K2ZnF2Cl2 (I4/mmm)

K2ZnF2Cl2 was built from K2MgF2Cl2 (I4/mmm; itself made from K2MgCl4 by substitution) by replacing Mg by Zn.

We optimised the atoms and lattice with plane-wave PBEsol in Quantum ESPRESSO, keeping the symmetry. We then ran the hybrid PBE0@PBE (GPAW) on the result. For comparison we relaxed it with the machine-learned potential PET-MAD-S 1.6.

Computing times, on virtual CPUs of a shared server
Method | k-points | One run
PBEsol (Quantum ESPRESSO) | 5×5×5 | 2.8 min on 2 CPUs
PBE0@PBE (GPAW) | 3×3×3 | not given
PET-MAD-S 1.6 | n/a | under 1 s on 1 CPU
One run is the wall time to compute the 7-atom cell from scratch, at fixed geometry with those k-points, plus any analysis of its bands, orbitals and charges, which differs between methods.

A machine-learned potential finds that this structure, once disturbed, distorts and gains at least 89 meV per atom. The PBE0@PBE k-mesh misses a band edge, which was reached by a step of 0.34 eV along the PBEsol bands.

Tetragonal, I4/mmm (No. 139), with a = 5.011 Å, c = 12.541 Å
F 4e (0, 0, 0.1532)
Zn 2a (0, 0, 0)
Cl 4c (0, 1/2, 0)
K 4e (0, 0, 0.3494)

Zn has 4 Cl at 2.51 and 2 F at 1.92 Å.

Band gap (eV): PBEsol gives 3.89, PBE0@PBE gives 6.21
Formation energy (eV/atom): PBEsol gives −2.055, PET-MAD-S 1.6 gives −2.287
Volume per atom (Å³): PBEsol gives 22.49, PET-MAD-S 1.6 gives 23.19
Bulk modulus (GPa): PET-MAD-S 1.6 gives 28
Harmonic-mean electron mass (m_e): PBEsol gives 0.509
Harmonic-mean hole mass (m_e): PBEsol gives 0.87

In PBEsol the gap is indirect; the valence edge is mainly Cl p; the conduction edge is mainly K s and Zn s. Local-orbital vdW-DF2 in the program SIESTA disagrees on the harmonic-mean hole mass, giving 1.24 m_e.

At 0 K, PET-MAD-S 1.6 finds it unstable, with imaginary vibration at the zone centre (down to 55i cm⁻¹).